Relaxed structures: LaAgO2

In LaAgO2, one La atom in 7 was replaced by Ba, Ce or Hf. All runs used one cell of 28 atoms, in which the atoms and the lattice relaxed.

Ba substituting for La in LaAgO2 (R-3m), 1 in 7, spin-polarized, relaxed in PBE (VASP):
{"group": "R-3", "cell": {"a": 10.248, "c": 18.591}, "sites": [["Ag", "3b", 0, 0, 0.5], ["Ag", "18f", 0.0523, 0.7997, 0.1672], ["Ba", "3a", 0, 0, 0], ["La", "18f", 0.0459, 0.8096, 0.6674], ["O", "6c", 0, 0, 0.3892], ["O", "18f", 0.0469, 0.8089, 0.2768], ["O", "18f", 0.0532, 0.7928, 0.058]]}

Ce substituting for La in LaAgO2 (R-3m), 1 in 7, spin-polarized, relaxed in PBE (VASP):
{"group": "R-3", "cell": {"a": 10.111, "c": 18.561}, "sites": [["Ag", "3a", 0, 0, 0], ["Ag", "18f", 0.0443, 0.2284, 0.6666], ["Ce", "3b", 0, 0, 0.5], ["La", "18f", 0.0483, 0.239, 0.1662], ["O", "6c", 0, 0, 0.1104], ["O", "18f", 0.0459, 0.2323, 0.5555], ["O", "18f", 0.0477, 0.2374, 0.7777]]}

Hf substituting for La in LaAgO2 (R-3m), 1 in 7, relaxed in PBE (VASP):
{"group": "R-3", "cell": {"a": 9.907, "c": 18.818}, "sites": [["Ag", "3b", 0, 0, 0.5], ["Ag", "18f", 0.0348, 0.8308, 0.1678], ["Hf", "3a", 0, 0, 0], ["La", "18f", 0.052, 0.8085, 0.6645], ["O", "6c", 0, 0, 0.3908], ["O", "18f", 0.0386, 0.8347, 0.055], ["O", "18f", 0.0493, 0.8126, 0.2794]]}
